Relaxed structures: Ta

Superlattices of Ta and V were built with (001) interfaces. Each has n planes of Ta and then n of V, and n was varied. Each stands free: its atoms and lattice relaxed, so the two kinds of layer share one in-plane lattice. The two pure crystals are given unstrained, in the same structure.

TaV (Pm-3m), 1 + 1 superlattice, relaxed in r2SCAN (our DFT code):
{"group": "Pm-3m", "cell": {"a": 3.155}, "sites": [["Ta", "1b", 0.5, 0.5, 0.5], ["V", "1a", 0, 0, 0]]}

TaV (Pm-3m), 1 + 1 superlattice, relaxed in PBEsol (our DFT code):
{"group": "Pm-3m", "cell": {"a": 3.131}, "sites": [["Ta", "1b", 0.5, 0.5, 0.5], ["V", "1a", 0, 0, 0]]}

TaV (Pm-3m), 1 + 1 superlattice, relaxed in vdW-DF3-opt2 (Quantum ESPRESSO):
{"group": "Pm-3m", "cell": {"a": 3.141}, "sites": [["Ta", "1b", 0.5, 0.5, 0.5], ["V", "1a", 0, 0, 0]]}

TaV (Pm-3m), 1 + 1 superlattice, relaxed in r2SCAN+SOC (our DFT code):
{"group": "Pm-3m", "cell": {"a": 3.153}, "sites": [["Ta", "1b", 0.5, 0.5, 0.5], ["V", "1a", 0, 0, 0]]}

TaV (P4/nmm), 2 + 2 superlattice, relaxed in r2SCAN (our DFT code):
{"group": "P4/nmm", "origin": 2, "cell": {"a": 3.135, "c": 6.409}, "sites": [["Ta", "2c", 0.25, 0.25, 0.8589], ["V", "2c", 0.25, 0.25, 0.3922]]}

TaV (P4/nmm), 2 + 2 superlattice, relaxed in PBEsol (our DFT code):
{"group": "P4/nmm", "origin": 2, "cell": {"a": 3.121, "c": 6.315}, "sites": [["Ta", "2c", 0.25, 0.25, 0.8597], ["V", "2c", 0.25, 0.25, 0.39]]}

TaV (P4/nmm), 2 + 2 superlattice, relaxed in vdW-DF3-opt2 (Quantum ESPRESSO):
{"group": "P4/nmm", "origin": 2, "cell": {"a": 3.133, "c": 6.33}, "sites": [["Ta", "2c", 0.25, 0.25, 0.8596], ["V", "2c", 0.25, 0.25, 0.39]]}

TaV (P4/mmm), 3 + 3 superlattice, relaxed in r2SCAN (our DFT code):
{"group": "P4/mmm", "cell": {"a": 3.162, "c": 9.47}, "sites": [["Ta", "1a", 0, 0, 0], ["Ta", "2h", 0.5, 0.5, 0.1866], ["V", "1d", 0.5, 0.5, 0.5], ["V", "2g", 0, 0, 0.3535]]}

TaV (P4/mmm), 3 + 3 superlattice, relaxed in PBEsol (our DFT code):
{"group": "P4/mmm", "cell": {"a": 3.132, "c": 9.424}, "sites": [["Ta", "1a", 0, 0, 0], ["Ta", "2h", 0.5, 0.5, 0.1859], ["V", "1d", 0.5, 0.5, 0.5], ["V", "2g", 0, 0, 0.3522]]}

TaV (P4/mmm), 3 + 3 superlattice, relaxed in vdW-DF3-opt2 (Quantum ESPRESSO):
{"group": "P4/mmm", "cell": {"a": 3.143, "c": 9.452}, "sites": [["Ta", "1a", 0, 0, 0], ["Ta", "2h", 0.5, 0.5, 0.1859], ["V", "1d", 0.5, 0.5, 0.5], ["V", "2g", 0, 0, 0.3521]]}

TaV (P4/nmm), 4 + 4 superlattice, relaxed in r2SCAN (our DFT code):
{"group": "P4/nmm", "origin": 2, "cell": {"a": 3.177, "c": 12.502}, "sites": [["Ta", "2c", 0.25, 0.25, 0.0693], ["Ta", "2c", 0.25, 0.25, 0.7903], ["V", "2c", 0.25, 0.25, 0.3359], ["V", "2c", 0.25, 0.25, 0.556]]}

TaV (P4/nmm), 4 + 4 superlattice, relaxed in PBEsol (our DFT code):
{"group": "P4/nmm", "origin": 2, "cell": {"a": 3.145, "c": 12.464}, "sites": [["Ta", "2c", 0.25, 0.25, 0.0691], ["Ta", "2c", 0.25, 0.25, 0.7909], ["V", "2c", 0.25, 0.25, 0.3347], ["V", "2c", 0.25, 0.25, 0.556]]}

TaV (P4/nmm), 4 + 4 superlattice, relaxed in vdW-DF3-opt2 (Quantum ESPRESSO):
{"group": "P4/nmm", "origin": 2, "cell": {"a": 3.157, "c": 12.493}, "sites": [["Ta", "2c", 0.25, 0.25, 0.0691], ["Ta", "2c", 0.25, 0.25, 0.7908], ["V", "2c", 0.25, 0.25, 0.3349], ["V", "2c", 0.25, 0.25, 0.556]]}
